Relaxed structures: IrAl3

The amount of Ga in IrAl3 was varied, by putting it in place of one Ir atom in cells of 72, 32 and 16 atoms. In each cell the atoms and the lattice relaxed.

Ga substituting for Ir in IrAl3 (P63/mmc), 5.56% Ga, relaxed in r2SCAN (our DFT code):
{"group": "R3m", "cell": {"a": 12.846, "c": 23.177}, "sites": [["Al", "3a", 0, 0, 0.0769], ["Al", "3a", 0, 0, 0.1927], ["Al", "3a", 0, 0, 0.4172], ["Al", "3a", 0, 0, 0.5291], ["Al", "3a", 0, 0, 0.7472], ["Al", "3a", 0, 0, 0.8584], ["Al", "9b", 0.1071, 0.5536, 0.6602], ["Al", "9b", 0.1096, 0.5548, 0.1415], ["Al", "9b", 0.1098, 0.2196, 0.6389], ["Al", "9b", 0.1101, 0.2202, 0.1217], ["Al", "9b", 0.1104, 0.5552, 0.4724], ["Al", "9b", 0.1109, 0.2219, 0.303], ["Al", "9b", 0.2147, 0.1073, 0.3631], ["Al", "9b", 0.2166, 0.4331, 0.699], ["Al", "9b", 0.2185, 0.4371, 0.5824], ["Al", "9b", 0.2192, 0.4383, 0.9166], ["Al", "9b", 0.2216, 0.1108, 0.5817], ["Al", "9b", 0.2219, 0.4437, 0.3619], ["Al", "18c", 0.0011, 0.3375, 0.0817], ["Al", "18c", 0.0032, 0.3278, 0.1944], ["Ga", "3a", 0, 0, 0.9658], ["Ir", "3a", 0, 0, 0.306], ["Ir", "3a", 0, 0, 0.6387], ["Ir", "9b", 0.2194, 0.1097, 0.4723], ["Ir", "9b", 0.2205, 0.1103, 0.8059], ["Ir", "9b", 0.2207, 0.4413, 0.8073], ["Ir", "18c", 0.0034, 0.3358, 0.3047]]}

Ga substituting for Ir in IrAl3 (P63/mmc), 5.56% Ga, relaxed in PBEsol (our DFT code):
{"group": "R3m", "cell": {"a": 12.832, "c": 23.182}, "sites": [["Al", "3a", 0, 0, 0.0761], ["Al", "3a", 0, 0, 0.1936], ["Al", "3a", 0, 0, 0.4172], ["Al", "3a", 0, 0, 0.5297], ["Al", "3a", 0, 0, 0.7464], ["Al", "3a", 0, 0, 0.8572], ["Al", "9b", 0.1097, 0.5548, 0.4698], ["Al", "9b", 0.1098, 0.2196, 0.6361], ["Al", "9b", 0.1099, 0.2198, 0.1255], ["Al", "9b", 0.1099, 0.555, 0.6576], ["Al", "9b", 0.1102, 0.5551, 0.1442], ["Al", "9b", 0.1108, 0.5554, 0.9711], ["Al", "9b", 0.2136, 0.4273, 0.6996], ["Al", "9b", 0.2151, 0.1075, 0.363], ["Al", "9b", 0.2196, 0.4392, 0.5818], ["Al", "9b", 0.2198, 0.4397, 0.9167], ["Al", "9b", 0.2208, 0.1104, 0.6949], ["Al", "9b", 0.2219, 0.4438, 0.2477], ["Al", "18c", 0.0009, 0.3275, 0.195], ["Al", "18c", 0.0035, 0.3417, 0.0818], ["Ga", "3a", 0, 0, 0.9645], ["Ir", "3a", 0, 0, 0.3062], ["Ir", "3a", 0, 0, 0.6384], ["Ir", "9b", 0.2203, 0.1102, 0.8054], ["Ir", "9b", 0.2214, 0.4429, 0.8077], ["Ir", "9b", 0.2219, 0.111, 0.472], ["Ir", "18c", 0.0013, 0.3346, 0.3051]]}

Ga substituting for Ir in IrAl3 (P63/mmc), 5.56% Ga, relaxed in HSE06 (our DFT code):
{"group": "R3m", "cell": {"a": 12.834, "c": 23.111}, "sites": [["Al", "3a", 0, 0, 0.0784], ["Al", "3a", 0, 0, 0.1934], ["Al", "3a", 0, 0, 0.4174], ["Al", "3a", 0, 0, 0.5294], ["Al", "3a", 0, 0, 0.7473], ["Al", "3a", 0, 0, 0.8589], ["Al", "9b", 0.1057, 0.5528, 0.6595], ["Al", "9b", 0.1096, 0.2191, 0.6386], ["Al", "9b", 0.1097, 0.5549, 0.1417], ["Al", "9b", 0.1103, 0.2207, 0.1224], ["Al", "9b", 0.1104, 0.5552, 0.4727], ["Al", "9b", 0.111, 0.2219, 0.3028], ["Al", "9b", 0.2134, 0.1067, 0.3631], ["Al", "9b", 0.216, 0.432, 0.6988], ["Al", "9b", 0.2181, 0.4361, 0.582], ["Al", "9b", 0.219, 0.4381, 0.9163], ["Al", "9b", 0.2215, 0.1108, 0.5815], ["Al", "9b", 0.2221, 0.4442, 0.362], ["Al", "18c", 0.0012, 0.3381, 0.0816], ["Al", "18c", 0.0035, 0.3276, 0.1944], ["Ga", "3a", 0, 0, 0.9673], ["Ir", "3a", 0, 0, 0.3061], ["Ir", "3a", 0, 0, 0.6389], ["Ir", "9b", 0.2191, 0.1095, 0.4722], ["Ir", "9b", 0.2206, 0.1103, 0.806], ["Ir", "9b", 0.2206, 0.4413, 0.8067], ["Ir", "18c", 0.004, 0.3362, 0.3047]]}

Ga substituting for Ir in IrAl3 (P63/mmc), 12.5% Ga, relaxed in r2SCAN (our DFT code):
{"group": "P-6m2", "cell": {"a": 8.583, "c": 7.746}, "sites": [["Al", "1e", "2/3", "1/3", 0], ["Al", "1f", "2/3", "1/3", 0.5], ["Al", "2g", 0, 0, 0.1704], ["Al", "2h", "1/3", "2/3", 0.3301], ["Al", "3j", 0.1657, 0.3313, 0], ["Al", "3k", 0.1671, 0.3342, 0.5], ["Al", "6n", 0.3332, 0.1666, 0.3309], ["Al", "6n", 0.5028, 0.0057, 0.1727], ["Ga", "1c", "1/3", "2/3", 0], ["Ir", "1b", 0, 0, 0.5], ["Ir", "3j", 0.335, 0.1675, 0], ["Ir", "3k", 0.0007, 0.5003, 0.5]]}

Ga substituting for Ir in IrAl3 (P63/mmc), 12.5% Ga, relaxed in PBEsol (our DFT code):
{"group": "P-6m2", "cell": {"a": 8.592, "c": 7.722}, "sites": [["Al", "1a", 0, 0, 0], ["Al", "1b", 0, 0, 0.5], ["Al", "2h", "1/3", "2/3", 0.3291], ["Al", "2i", "2/3", "1/3", 0.1701], ["Al", "3j", 0.5002, 0.0003, 0], ["Al", "3k", 0.003, 0.5015, 0.5], ["Al", "6n", 0.1672, 0.3343, 0.1695], ["Al", "6n", 0.3242, 0.1621, 0.3268], ["Ga", "1f", "2/3", "1/3", 0.5], ["Ir", "1c", "1/3", "2/3", 0], ["Ir", "3j", 0.3354, 0.1677, 0], ["Ir", "3k", 0.1658, 0.3317, 0.5]]}

Ga substituting for Ir in IrAl3 (P63/mmc), 12.5% Ga, relaxed in HSE06 (our DFT code):
{"group": "P-6m2", "cell": {"a": 8.576, "c": 7.73}, "sites": [["Al", "1c", "1/3", "2/3", 0], ["Al", "1d", "1/3", "2/3", 0.5], ["Al", "2g", 0, 0, 0.1695], ["Al", "2i", "2/3", "1/3", 0.3289], ["Al", "3j", 0.3326, 0.1663, 0], ["Al", "3k", 0.3366, 0.1683, 0.5], ["Al", "6n", 0.1705, 0.341, 0.3263], ["Al", "6n", 0.5003, 0.0006, 0.1694], ["Ga", "1b", 0, 0, 0.5], ["Ir", "1e", "2/3", "1/3", 0], ["Ir", "3j", 0.1661, 0.3322, 0], ["Ir", "3k", 0.0019, 0.501, 0.5]]}

Ga substituting for Ir in IrAl3 (P63/mmc), 25% Ga, relaxed in r2SCAN (our DFT code):
16
Lattice="4.3326 0 0 -2.1663 3.7521 0 0 0 15.3336" pbc="T T T"
Al 2.163 1.248 0.658
Ga -0.003 2.499 1.798
Al 2.163 3.749 2.296
Al 2.163 1.248 3.304
Al -0.003 2.499 4.431
Al 2.163 3.749 5.524
Ir 2.163 1.248 5.772
Al -0.003 2.499 7.049
Al 2.163 1.248 8.316
Ir -0.003 2.499 9.54
Al 2.163 3.749 9.799
Al 2.163 1.248 10.947
Al -0.003 2.499 12.022
Al 2.163 3.749 13.191
Ir 2.163 1.248 13.521
Al -0.003 2.499 14.586

Ga substituting for Ir in IrAl3 (P63/mmc), 25% Ga, relaxed in PBEsol (our DFT code):
16
Lattice="4.3333 0 0 -2.1666 3.7527 0 0 0 15.3584" pbc="T T T"
Al 2.164 1.248 0.639
Ga -0.003 2.499 1.825
Al 2.164 3.75 2.202
Al 2.164 1.248 3.294
Al -0.003 2.499 4.452
Al 2.164 3.75 5.607
Ir 2.164 1.248 5.771
Al -0.003 2.499 7.072
Al 2.164 1.248 8.312
Ir -0.003 2.499 9.571
Al 2.164 3.75 9.718
Al 2.164 1.248 10.945
Al -0.003 2.499 12.062
Al 2.164 3.75 13.332
Ir 2.164 1.248 13.511
Al -0.003 2.499 14.639

Ga substituting for Ir in IrAl3 (P63/mmc), 25% Ga, relaxed in MS2 (VASP):
16
Lattice="4.3343 0 0 -2.1672 3.7536 0 0 0 15.3504" pbc="T T T"
Al 2.164 1.248 0.639
Ga -0.003 2.5 1.824
Al 2.164 3.751 2.22
Al 2.164 1.248 3.294
Al -0.003 2.5 4.446
Al 2.164 3.751 5.591
Ir 2.164 1.248 5.767
Al -0.003 2.5 7.067
Al 2.164 1.248 8.311
Ir -0.003 2.5 9.562
Al 2.164 3.751 9.738
Al 2.164 1.248 10.947
Al -0.003 2.5 12.051
Al 2.164 3.751 13.292
Ir 2.164 1.248 13.511
Al -0.003 2.5 14.631

Ga substituting for Ir in IrAl3 (P63/mmc), 25% Ga, relaxed in HSE06 (our DFT code):
16
Lattice="4.3346 0 0 -2.1673 3.7538 0 0 0 15.3184" pbc="T T T"
Al 2.164 1.248 0.613
Ga -0.003 2.5 1.896
Al 2.164 3.751 1.987
Al 2.164 1.248 3.247
Al -0.003 2.5 4.474
Al 2.164 3.751 5.639
Ir 2.164 1.248 5.721
Al -0.003 2.5 7.073
Al 2.164 1.248 8.267
Ir -0.003 2.5 9.576
Al 2.164 3.751 9.588
Al 2.164 1.248 10.893
Al -0.003 2.5 12.071
Ir 2.164 1.248 13.45
Al 2.164 3.751 13.479
Al -0.003 2.5 14.661

Ga substituting for Ir in IrAl3 (P63/mmc), 25% Ga, relaxed in optB88-vdW (CP2K) (doubtful: it relaxed to a cell whose proportions differ from the given one's by over 8%):
16
Lattice="4.2564 0 0 -2.1282 3.6862 0 0 0 17.3059" pbc="T T T"
Al 2.125 1.226 0.243
Ga -0.003 2.455 1.434
Al 2.125 3.683 2.802
Al 2.125 1.226 4.225
Al -0.003 2.455 5.401
Al 2.125 3.683 6.79
Ir 2.125 1.226 6.983
Al -0.003 2.455 8.196
Al 2.125 1.226 9.486
Ir -0.003 2.455 10.845
Al 2.125 3.683 10.824
Al 2.125 1.226 12.181
Al -0.003 2.455 13.433
Ir 2.125 1.226 14.727
Al 2.125 3.683 14.837
Al -0.003 2.455 16.139
